Relaxed structures: C26H26Br2N2S3

In C26H26Br2N2S3, every S atom was replaced by O or Te. Each began in the structure of C26H26Br2N2S3, and the atoms and the lattice relaxed within its symmetry.

C26H26Br2N2O3 (P-1), relaxed in r2SCAN+D3(BJ):
{"group": "P-1", "cell": {"a": 8.533, "b": 12.795, "c": 12.88, "alpha": 106.97, "beta": 100.0, "gamma": 108.4}, "sites": [["Br", "2i", 0.0922, 0.9544, 0.7451], ["Br", "2i", 0.111, 0.5003, 0.6407], ["C", "2i", 0.0358, 0.6047, 0.3123], ["C", "2i", 0.0864, 0.4651, 0.1451], ["C", "2i", 0.1121, 0.1318, 0.2346], ["C", "2i", 0.1137, 0.583, 0.2285], ["C", "2i", 0.1711, 0.3526, 0.9816], ["C", "2i", 0.1803, 0.975, 0.0936], ["C", "2i", 0.1998, 0.7803, 0.3235], ["C", "2i", 0.2103, 0.0971, 0.169], ["C", "2i", 0.2106, 0.4718, 0.0731], ["C", "2i", 0.2208, 0.6972, 0.2373], ["C", "2i", 0.2506, 0.9839, 0.4498], ["C", "2i", 0.2749, 0.3626, 0.8976], ["C", "2i", 0.279, 0.9053, 0.3663], ["C", "2i", 0.2979, 0.1873, 0.57], ["C", "2i", 0.3154, 0.8292, 0.0175], ["C", "2i", 0.3244, 0.2963, 0.2617], ["C", "2i", 0.3401, 0.1098, 0.4896], ["C", "2i", 0.3467, 0.9534, 0.0956], ["C", "2i", 0.3481, 0.2047, 0.188], ["C", "2i", 0.3809, 0.3115, 0.612], ["C", "2i", 0.3896, 0.5029, 0.3823], ["C", "2i", 0.4217, 0.4201, 0.3059], ["C", "2i", 0.4379, 0.705, 0.5057], ["C", "2i", 0.4728, 0.7984, 0.0412], ["C", "2i", 0.4796, 0.1684, 0.452], ["C", "2i", 0.4846, 0.6287, 0.423], ["H", "2i", 0.0337, 0.3133, 0.9349], ["H", "2i", 0.0463, 0.5752, 0.9109], ["H", "2i", 0.0928, 0.9104, 0.1188], ["H", "2i", 0.0954, 0.4053, 0.1895], ["H", "2i", 0.1137, 0.9588, 0.0061], ["H", "2i", 0.1546, 0.9517, 0.4906], ["H", "2i", 0.1934, 0.1492, 0.6022], ["H", "2i", 0.1941, 0.2918, 0.0213], ["H", "2i", 0.2039, 0.535, 0.0323], ["H", "2i", 0.2061, 0.7652, 0.0287], ["H", "2i", 0.2419, 0.2763, 0.8319], ["H", "2i", 0.2489, 0.421, 0.8558], ["H", "2i", 0.2761, 0.8202, 0.9286], ["H", "2i", 0.2826, 0.4736, 0.4159], ["H", "2i", 0.3064, 0.7175, 0.1872], ["H", "2i", 0.3367, 0.3618, 0.675], ["H", "2i", 0.3433, 0.5077, 0.1282], ["H", "2i", 0.3753, 0.9386, 0.3266], ["H", "2i", 0.4127, 0.9688, 0.1825], ["H", "2i", 0.4134, 0.3991, 0.9395], ["H", "2i", 0.4139, 0.1384, 0.9669], ["H", "2i", 0.4357, 0.0188, 0.0719], ["H", "2i", 0.4506, 0.71, 0.9838], ["H", "2i", 0.4557, 0.2145, 0.1535], ["H", "2i", 0.4699, 0.554, 0.7272], ["H", "2i", 0.4926, 0.1991, 0.8721], ["N", "2i", 0.3156, 0.6754, 0.5539], ["N", "2i", 0.4447, 0.8758, 0.6204], ["O", "2i", 0.0832, 0.7223, 0.37], ["O", "2i", 0.177, 0.2509, 0.2913], ["O", "2i", 0.3201, 0.7799, 0.6237]]}

C26H26Br2N2Te3 (P-1), relaxed in r2SCAN+D3(BJ):
{"group": "P-1", "cell": {"a": 9.146, "b": 12.945, "c": 13.018, "alpha": 115.78, "beta": 98.49, "gamma": 98.34}, "sites": [["Br", "2i", 0.061, 0.7896, 0.0462], ["Br", "2i", 0.1259, 0.6525, 0.4786], ["C", "2i", 0.0098, 0.3385, 0.6393], ["C", "2i", 0.0784, 0.2134, 0.0772], ["C", "2i", 0.0846, 0.1618, 0.4946], ["C", "2i", 0.0981, 0.2577, 0.6166], ["C", "2i", 0.1682, 0.9817, 0.3617], ["C", "2i", 0.1686, 0.0362, 0.9469], ["C", "2i", 0.1693, 0.1354, 0.0634], ["C", "2i", 0.1906, 0.0796, 0.486], ["C", "2i", 0.2008, 0.2702, 0.7171], ["C", "2i", 0.2069, 0.3583, 0.8269], ["C", "2i", 0.2667, 0.8952, 0.3564], ["C", "2i", 0.2684, 0.1562, 0.1696], ["C", "2i", 0.2686, 0.9839, 0.7638], ["C", "2i", 0.2688, 0.2491, 0.2751], ["C", "2i", 0.303, 0.0602, 0.8962], ["C", "2i", 0.3065, 0.3831, 0.9336], ["C", "2i", 0.3159, 0.4761, 0.0392], ["C", "2i", 0.3564, 0.3794, 0.4875], ["C", "2i", 0.3617, 0.2844, 0.388], ["C", "2i", 0.3945, 0.6088, 0.2478], ["C", "2i", 0.4033, 0.0002, 0.7123], ["C", "2i", 0.4051, 0.507, 0.1527], ["C", "2i", 0.4195, 0.5235, 0.6992], ["C", "2i", 0.4378, 0.4165, 0.6051], ["C", "2i", 0.4694, 0.6458, 0.3636], ["C", "2i", 0.4977, 0.5619, 0.8219], ["H", "2i", 0.0333, 0.89, 0.5401], ["H", "2i", 0.0487, 0.9338, 0.3267], ["H", "2i", 0.0628, 0.0182, 0.8842], ["H", "2i", 0.1024, 0.2012, 0.4369], ["H", "2i", 0.1677, 0.956, 0.956], ["H", "2i", 0.1724, 0.0067, 0.7244], ["H", "2i", 0.1728, 0.0404, 0.5439], ["H", "2i", 0.1936, 0.0208, 0.3049], ["H", "2i", 0.2289, 0.8907, 0.7405], ["H", "2i", 0.23, 0.8456, 0.4014], ["H", "2i", 0.2456, 0.5377, 0.0406], ["H", "2i", 0.2603, 0.8315, 0.266], ["H", "2i", 0.2782, 0.2124, 0.7076], ["H", "2i", 0.2809, 0.4348, 0.4803], ["H", "2i", 0.309, 0.1304, 0.5182], ["H", "2i", 0.3223, 0.6616, 0.2306], ["H", "2i", 0.3307, 0.1531, 0.9174], ["H", "2i", 0.3443, 0.0981, 0.1663], ["H", "2i", 0.3757, 0.9454, 0.6171], ["H", "2i", 0.3802, 0.3234, 0.9285], ["H", "2i", 0.3859, 0.9411, 0.3977], ["H", "2i", 0.405, 0.0453, 0.9387], ["H", "2i", 0.4398, 0.2293, 0.3911], ["H", "2i", 0.4401, 0.092, 0.731], ["H", "2i", 0.4529, 0.7264, 0.4312], ["H", "2i", 0.4991, 0.0225, 0.2503], ["N", "2i", 0.3328, 0.5886, 0.6776], ["N", "2i", 0.4772, 0.6595, 0.9053], ["Te", "2i", 0.0434, 0.4524, 0.8165], ["Te", "2i", 0.1041, 0.3373, 0.25], ["Te", "2i", 0.3388, 0.7225, 0.8293]]}
